AuPbAsO4 (P-1)

AuPbAsO4 was modelled from CuPbAsO4 (P-1) by replacing Cu by Au.

Method
Our DFT code relaxed the cell in r2SCAN, with our DFT code's soft PAW datasets, plane waves to 500 eV, Gaussian smearing of 0.02 eV. That geometry also served for the hybrid HSE06 (our DFT code). A copy was also relaxed with PBEsol (our DFT code).

Computing times, on virtual CPUs of a shared AMD EPYC server
Method | k-points | One run
r2SCAN (our DFT code) | 6×5×4 | 2.8 min on 1 CPU
PBEsol (our DFT code) | 6×5×4 | 1.9 min on 1 CPU
r2SCAN+rVV10 (our DFT code) | 6×5×4 | 48 s on 2 CPUs
DD-RSH-CAM (VASP) | 3×3×2 | not given
HSE06 (our DFT code) | 3×3×2 | 84 s on 1 CPU
One run is the wall time to compute the 14-atom cell from scratch, at fixed geometry with those k-points, plus any analysis of its bands, orbitals and charges, which differs between methods. One run of DD-RSH-CAM (VASP) leaves out the run for its permittivity. Semilocal runs correct the energies, forces and stresses of HSE06 (our DFT code) for a coarse k-mesh, and a single run's time leaves them out.

Spin-orbit coupling is left out of the properties listed below, though the crystal holds Pb. The HSE06 k-mesh is coarse, which can put its gap about 0.05 eV off.

Structure
The crystal is triclinic (P-1). Its primitive cell in fractional coordinates:
a, b, c = 4.88, 5.874, 8.557 Å; α, β, γ = 75.23°, 74.69°, 83.53°
O 0.2191 0.3638 0.5558
O 0.7809 0.6362 0.4442
O 0.238 0.9484 0.7958
O 0.762 0.0516 0.2042
O 0.2709 0.9092 0.4368
O 0.7291 0.0908 0.5632
O 0.4757 0.3718 0.7918
O 0.5243 0.6282 0.2082
Au 0.3838 0.7838 0.0007
Au 0.6162 0.2162 0.9993
As 0.421 0.1912 0.675
As 0.579 0.8088 0.325
Pb 0.0583 0.3055 0.3285
Pb 0.9417 0.6945 0.6715

Stability
At 0 K, r2SCAN finds no imaginary vibration at the zone centre.

Properties
Method | Band gap (eV) | Formation energy (eV/atom) | Volume per atom (Å³) | Mean static permittivity
r2SCAN | 2.40 | −1.132 | 16.32 | 12.8
HSE06 | 3.19 | n/a | n/a | n/a
PBEsol | 1.93 | −1.026 | 15.98 | 14.0

In r2SCAN the gap is indirect. Local-orbital BLYP in the program SIESTA disagrees on the volume per atom, giving 19.03 Å³. The machine-learned potential MACE-MPA-0 disagrees on the volume per atom, giving 18.34 Å³. Local-orbital PBEsol in the program CP2K has no result, as its relaxation didn't settle in 14 steps.